Computed properties of TaNb3CB3 (R3m)

This crystal was built from TaNb3CN3 (R3m; itself made from NbN by substitution) by replacing N by B.

The geometry is from PBE (VASP, 520 eV cutoff) under symmetry constraints. Values from the machine-learned potential MACE-MPA-0 follow a separate relaxation.

Computing times, on virtual CPUs of a shared server
Method | k-points | One run
PBE (VASP) | 13×13×13 | 3.4 min on 8 CPUs
MACE-MPA-0 | n/a | under 1 s on 1 CPU
One run is the wall time to compute the 8-atom cell from scratch, at fixed geometry with those k-points, plus any analysis of its bands, orbitals and charges, which differs between methods.

The density of states is a broadened average over interpolated bands, and can be 20% or more from the value at the Fermi level itself. The formation energy's elemental references include diamond-cubic C.

Formation energy (eV/atom): PBE gives −0.623, MACE-MPA-0 gives −0.591
Volume per atom (Å³): PBE gives 11.96, MACE-MPA-0 gives 12.02
Bulk modulus (GPa): MACE-MPA-0 gives 294
Density of states at E_F (states/eV per atom): PBE gives 0.29

It has no band gap in PBE.

At 0 K, MACE-MPA-0 finds no imaginary vibration in a supercell of 32 atoms.

The crystal is trigonal (R3m). Its primitive cell in POSCAR format:
TaNb3CB3
1.0
-1.6138 2.7951 0
1.6138 2.7951 0
1.6138 -0.9317 -10.6099
C B Nb Ta
1 3 3 1
Direct
0.9993 0.0003 0.999
0.4988 0.2506 0.2482
0.0001 0.5 0.5001
0.5015 0.7493 0.7522
0.7476 0.6262 0.1214
0.2491 0.8755 0.3736
0.7512 0.1244 0.6268
0.2524 0.3738 0.8786